Orthorhombic Rh3Ga from first principles

The starting structure is a calculated one from the Alexandria database (agm005543273).

r2SCAN: meta-GGA DFT (our DFT code), gave the structure
HSE06: hybrid DFT (our DFT code), at the r2SCAN geometry
PBEsol: plane-wave DFT (our DFT code), relaxed for itself
PET-OMat-S: machine-learned potential, relaxed for itself

Computing times, on virtual CPUs of a shared AMD EPYC server
Method | k-points | One run
r2SCAN (our DFT code) | 9×7×9 | 65 s on 1 CPU
r2SCAN (VASP) | 9×7×9 | not given
PBEsol (our DFT code) | 9×7×9 | 53 s on 1 CPU
r2SCAN+SOC (our DFT code) | 9×7×9 | 62 s on 2 CPUs
HSE06 (our DFT code) | 9×7×9 | 58 s on 12 CPUs
PET-OMat-S | n/a | under 1 s on 1 CPU
One run is the wall time to compute the 8-atom cell from scratch, at fixed geometry with those k-points, plus any analysis of its bands, orbitals and charges, which differs between methods.

HSE06 tends to make a metal's bands too wide and its moments too large, so a GGA is often nearer to measurement. The density of states is a broadened average over interpolated bands, and can be 20% or more from the value at the Fermi level itself.

Property | r2SCAN | HSE06 | PBEsol | PET-OMat-S
Formation energy (eV/atom) | −0.312 | n/a | −0.292 | −0.283
Volume per atom (Å³) | 13.78 | n/a | 13.60 | 14.17
Bulk modulus (GPa) | n/a | n/a | 247 | 208
Density of states at E_F (states/eV per atom) | 0.84 | 0.50 | 0.92 | n/a
Shear modulus (GPa) | n/a | n/a | 76 | 62
Debye temperature from elasticity (K) | n/a | n/a | 361 | 328
Highest phonon at Γ (cm⁻¹) | n/a | n/a | 247 | 231

It has no band gap in r2SCAN, and the states at the Fermi level are mainly Rh d. It has none in HSE06 either.

At 0 K, PBEsol finds no imaginary vibration at the zone centre.

The crystal is orthorhombic (Pmmn). Its primitive cell in POSCAR format:
Rh3Ga
1.0
4.3963 0 0
0 5.4631 0
0 0 4.5907
Ga Rh
2 6
Direct
0.5 0 0.1698
0 0.5 0.8302
0.5 0.5 0.1668
0 0 0.8332
0.5 0.752 0.6705
0 0.748 0.3295
0.5 0.248 0.6705
0 0.252 0.3295